Relaxed structures: HfNi2Si2

Films of HfNi2Si2 with (100) faces were cut to different thicknesses. Each has the bulk's composition, and bare surfaces. The in-plane lattice was held at the bulk's, and all atoms relaxed.

The (100) surface of HfNi2Si2 (I4/mmm), 7.4 Å film, relaxed in PBEsol (VASP):
20
Lattice="9.6038 0 0 0 3.711 0 0 0 18.5684" pbc="T T F"
Si 1.191 1.855 6.277
Si 8.413 1.855 6.277
Ni 2.384 0 6.576
Ni 7.219 0 6.576
Hf 4.802 1.855 6.794
Hf 0 0 8.263
Ni 2.349 1.855 8.301
Ni 7.255 1.855 8.301
Si 3.65 0 8.409
Si 5.954 0 8.409
Si 1.152 1.855 10.159
Si 8.452 1.855 10.159
Ni 2.453 0 10.267
Ni 7.151 0 10.267
Hf 4.802 1.855 10.306
Hf 0 0 11.775
Ni 2.417 1.855 11.993
Ni 7.186 1.855 11.993
Si 3.611 0 12.291
Si 5.993 0 12.291
